Cubic Zr4Co4BiSb3 from first principles

Zr4Co4BiSb3 was built from ZrCoBi (F-43m) by replacing 75% of the Bi by Sb in an ordered pattern.

Method
PBE: plane-wave DFT (VASP), gave the structure
HSE06: hybrid DFT (VASP), at the PBE geometry
PET-OMat-S: machine-learned potential, relaxed for itself
rSCAN: meta-GGA DFT (VASP), at the PBE geometry

Computing times, on virtual CPUs of a shared server
Method | k-points | One run
PBE (VASP) | 4×4×4 | 1.7 min on 1 CPU
rSCAN (VASP) | 4×4×4 | 5.5 min on 2 CPUs
HSE06 (VASP) | 2×2×2 | 34 min on 2 CPUs
PET-OMat-S | n/a | under 1 s on 1 CPU
One run is the wall time to compute the 12-atom cell from scratch, at fixed geometry with those k-points, plus any analysis of its bands, orbitals and charges, which differs between methods.

The properties listed below are for a state with no moment on Co. Spin-orbit coupling is left out of the properties listed below, though the crystal holds Bi.

Structure
{"space_group": "P-43m (No. 215)", "abc_angstrom": [6.128, 6.128, 6.128], "angles": [90, 90, 90], "sites": [["Co", "4e", 0.2532, 0.2532, 0.2532], ["Zr", "3d", 0, 0, 0.5], ["Zr", "1b", 0.5, 0.5, 0.5], ["Sb", "3c", 0, 0.5, 0.5], ["Bi", "1a", 0, 0, 0]]}

Stability
At 0 K, PBE finds no imaginary vibration at the zone centre.

Properties
Property | Method and value
Band gap (eV) | PBE gives 1.02, HSE06 gives 1.47, rSCAN gives 1.15
Formation energy (eV/atom) | PBE gives −0.679, PET-OMat-S gives −0.669
Volume per atom (Å³) | PBE gives 19.17, PET-OMat-S gives 19.18
Bulk modulus (GPa) | PBE gives 131, PET-OMat-S gives 117
Harmonic-mean electron mass (m_e) | PBE gives 1.693
Harmonic-mean hole mass (m_e) | PBE gives 1.34
Shear modulus (GPa) | PBE gives 74, PET-OMat-S gives 78
Debye temperature from elasticity (K) | PBE gives 366, PET-OMat-S gives 373

In PBE the gap is indirect; the valence edge is mainly Co d; the conduction edge is mainly Co d.